Crystal record: Al5GaPN5 (Cm)

This crystal was built from GaP (F-43m) by replacing 83.3% of the P by N in an ordered pattern, then replacing 83.3% of the Ga by Al in an ordered pattern.

PBEsol: plane-wave DFT (VASP), gave the structure
HSE06@PBE: hybrid DFT (GPAW), at the PBEsol geometry
SevenNet-l3i5: machine-learned potential, relaxed for itself

Computing times, on virtual CPUs of a shared server
Method | k-points | One run
PBEsol (VASP) | 6×5×6 | not given
r2SCAN (GPAW) | 6×5×6 | 4.8 min on 8 CPUs
HSE06@PBE (GPAW) | 3×3×3 | 2.2 min on 2 CPUs
SevenNet-l3i5 | n/a | under 1 s on 1 CPU
One run is the wall time to compute the 12-atom cell from scratch, at fixed geometry with those k-points, plus any analysis of its bands, orbitals and charges, which differs between methods.

The HSE06@PBE k-mesh misses a band edge, which was reached by a step of 0.55 eV along the PBEsol bands. The formation energy's elemental references include orthorhombic P.

The crystal is monoclinic (Cm). Its primitive cell in extended XYZ format, in Å:
12
Lattice="2.2663 2.3023 4.5865 -4.5412 -2.2927 2.2927 4.5325 -2.2841 2.2841" pbc="T T T"
N 1.148 -3.394 3.394
N -1.145 -1.089 3.495
N 3.375 -1.125 3.454
N 1.121 -1.193 5.676
N 1.109 1.132 3.428
P 1.167 -1.153 1.153
Ga -0.135 -4.462 4.462
Al -0.186 -2.417 2.417
Al -2.132 -2.122 4.774
Al 2.274 -2.275 4.559
Al 0.134 -2.471 6.708
Al 0.008 0.028 4.578

Property | Method and value
Band gap (eV) | PBEsol gives 1.52, HSE06@PBE gives 2.62
Formation energy (eV/atom) | PBEsol gives −1.075, SevenNet-l3i5 gives −0.999
Volume per atom (Å³) | PBEsol gives 11.92, SevenNet-l3i5 gives 12.03
Bulk modulus (GPa) | SevenNet-l3i5 gives 160
Harmonic-mean electron mass (m_e) | PBEsol gives 0.359

In PBEsol the gap is direct in this ordered cell; the valence edge is mainly N p and P p; the conduction edge is mainly Al p and N s.

At 0 K, SevenNet-l3i5 finds no imaginary vibration at the zone centre. Its PBEsol energy of mixing from Ga6PN5 and Al6PN5 in the Cm structure is −4 meV/atom.